Orthorhombic Na3BaCa2Sb2Bi from first principles

Na3BaCa2Sb2Bi was modelled from Na3Sr3Sb2Bi (P-62m) by replacing Sr by Ba, then replacing 66.7% of the Ba by Ca in an ordered pattern.

VASP relaxed the cell in HSE06, with PBE PAW potentials (Na_pv, Ca_sv, Sb_GW, Ba_sv_GW, Bi_d), a 520 eV cutoff, Gaussian smearing of 0.02 eV, 25% exact exchange screened at 0.2 1/Å, and energies, forces and stresses corrected to twice the k-points along each axis by r2SCAN's change. A copy was also relaxed with r2SCAN (VASP).

Computing times, on virtual CPUs of a shared AMD EPYC server
Method | k-points | One run
HSE06 (VASP) | 2×2×3 | not given
r2SCAN (VASP) | 3×3×5 | not given
SCAN (GPAW) | 3×3×5 | 10 min on 6 CPUs
TASK (GPAW) | 3×3×5 | 9.3 min on 2 CPUs
HSE12s (VASP) | 2×2×3 | not given
One run is the wall time to compute the 9-atom cell from scratch, at fixed geometry with those k-points, plus any analysis of its bands, orbitals and charges, which differs between methods. Semilocal runs correct the energies, forces and stresses of HSE06 (VASP) for a coarse k-mesh, and a single run's time leaves them out.

Spin-orbit coupling is left out of the properties listed below, though the crystal holds Bi and Sb. The HSE06 k-mesh is coarse, which can put its gap about 0.05 eV off.

The crystal is orthorhombic (Amm2). Its primitive cell in JSON:
{"lattice_angstrom": [[4.0335, 0.0, 6.9862], [4.2552, 0.0, -7.1142], [0.0, 4.8547, 0.0]], "species": ["Na", "Na", "Na", "Ba", "Ca", "Ca", "Sb", "Sb", "Bi"], "fractional": [[0.2466, 0.0, 0.0], [0.7594, 0.7557, 0.0], [0.0036, 0.2443, 0.0], [0.5713, 0.0, 0.5], [0.415, 0.4182, 0.5], [0.9968, 0.5818, 0.5], [0.3217, 0.6506, 0.0], [0.6711, 0.3494, 0.0], [0.0146, 0.0, 0.5]]}

At 0 K, the machine-learned potential PET-OMAD-S+D3(BJ) finds no imaginary vibration in a supercell of 72 atoms. Its HSE06 energy of mixing from Na3Ba3Sb2Bi and Na3Ca3Sb2Bi in the P-62m structure is +5 meV/atom.

Property | Method and value
Band gap (eV) | HSE06 gives 1.26, r2SCAN gives 1.13
Formation energy (eV/atom) | HSE06 gives −0.881, r2SCAN gives −0.951
Volume per atom (Å³) | HSE06 gives 31.51, r2SCAN gives 31.50

In HSE06 the valence edge is mainly Bi p and Sb p. TASK in the program GPAW disagrees on the band gap, giving 1.87 eV. Local-orbital LDA in the program SIESTA disagrees on the band gap, giving 0.67 eV.